Relaxed structures: HfPtS4

Biaxial strain was applied to HfPtS4 in the (100) plane. Positive strain is tensile. Indices refer to the conventional cell of the ordered crystal (P2/m). On the hexagonal axes of the simpler crystal in which Hf and Pt aren't told apart, (100) is of the type {0001}. The atoms and the rest of the lattice relaxed, so that the only stress is the imposed one.

HfPtS4 (P2/m), -0.75% biaxial strain in the (100) plane, relaxed in PBE+D3(BJ) (GPAW):
{"group": "P2/m", "cell": {"a": 5.66, "b": 3.569, "c": 5.839, "beta": 92.28}, "sites": [["Hf", "1a", 0, 0, 0], ["Pt", "1f", 0, 0.5, 0.5], ["S", "2m", 0.2487, 0, 0.6499], ["S", "2n", 0.2656, 0.5, 0.1806]]}

HfPtS4 (P2/m), +0.75% biaxial strain in the (100) plane, relaxed in PBE+D3(BJ) (GPAW):
{"group": "P2/m", "cell": {"a": 5.586, "b": 3.623, "c": 5.927, "beta": 92.21}, "sites": [["Hf", "1a", 0, 0, 0], ["Pt", "1f", 0, 0.5, 0.5], ["S", "2m", 0.2466, 0, 0.6495], ["S", "2n", 0.2643, 0.5, 0.1809]]}

HfPtS4 (P2/m), +1.5% biaxial strain in the (100) plane, relaxed in PBE+D3(BJ) (GPAW):
{"group": "P2/m", "cell": {"a": 5.547, "b": 3.65, "c": 5.971, "beta": 92.16}, "sites": [["Hf", "1a", 0, 0, 0], ["Pt", "1f", 0, 0.5, 0.5], ["S", "2m", 0.2456, 0, 0.6492], ["S", "2n", 0.2637, 0.5, 0.181]]}

HfPtS4 (P2/m), +1.5% biaxial strain in the (100) plane, other dimensions held, relaxed in PBE+D3(BJ) (GPAW):
{"group": "P2/m", "cell": {"a": 5.623, "b": 3.65, "c": 5.971, "beta": 92.29}, "sites": [["Hf", "1a", 0, 0, 0], ["Pt", "1f", 0, 0.5, 0.5], ["S", "2m", 0.2429, 0, 0.6495], ["S", "2n", 0.2604, 0.5, 0.1817]]}
